Tetragonal Pb7Bi3O2 from first principles

Pb7Bi3O2 was built from Sr7Bi3O2 (I4/mmm) by replacing Sr by Pb.

Structure relaxed by PBEsol in our DFT code. Relaxed separately: the hybrid HSE06 (our DFT code), the machine-learned potential MACE-MPA-0 and r2SCAN (our DFT code).

Computing times, on virtual CPUs of a shared AMD EPYC server
Method | k-points | One run
PBEsol (our DFT code) | 7×7×7 | 82 s on 1 CPU
r2SCAN (our DFT code) | 7×7×7 | 82 s on 1 CPU
TM (VASP) | 7×7×7 | not given
HSE03 (our DFT code) | 7×7×7 | 71 s on 16 CPUs
HSE06 (our DFT code) | 7×7×7 | 67 s on 16 CPUs
MACE-MPA-0 | n/a | under 1 s on 1 CPU
One run is the wall time to compute the 12-atom cell from scratch, at fixed geometry with those k-points, plus any analysis of its bands, orbitals and charges, which differs between methods.

A machine-learned potential finds that this structure, once disturbed, distorts and gains at least 6 meV per atom. HSE06 tends to make a metal's bands too wide and its moments too large, so a GGA is often nearer to measurement. The density of states is a broadened average over interpolated bands, and can be 20% or more from the value at the Fermi level itself.

The crystal is tetragonal (I4/mmm). Its primitive cell in extended XYZ format, in Å:
12
Lattice="0 -4.9926 0 -4.9926 0 0 2.4963 -2.4963 -13.2289" pbc="T T T"
O -2.496 -2.496 -10.658
O 0 -4.993 -2.571
Pb 0 0 0
Pb -2.496 -2.496 -8.102
Pb 0 -4.993 -5.126
Pb -2.496 -4.993 -10.686
Pb 0 -2.496 -2.543
Pb 0 -2.496 -10.686
Pb -2.496 -4.993 -2.543
Bi -2.496 -2.496 0
Bi -2.496 -2.496 -4.805
Bi 0 -4.993 -8.424

At 0 K, PBEsol finds it unstable, with imaginary vibration at the zone centre (down to 35i cm⁻¹).

Property | Method and value
Formation energy (eV/atom) | PBEsol gives −0.285, HSE06 gives −0.215, MACE-MPA-0 gives −0.316, r2SCAN gives −0.303
Volume per atom (Å³) | PBEsol gives 27.48, HSE06 gives 28.21, MACE-MPA-0 gives 28.53, r2SCAN gives 28.45
Density of states within 0.4 eV of E_F (states/eV per atom) | PBEsol gives 0.33, HSE06 gives 0.28, r2SCAN gives 0.31
Highest phonon at Γ (cm⁻¹) | PBEsol gives 233, MACE-MPA-0 gives 206, r2SCAN gives 225

It has no band gap in PBEsol, and the states at the Fermi level are mainly Pb p and Bi p. It has none in HSE03 or HSE06 either.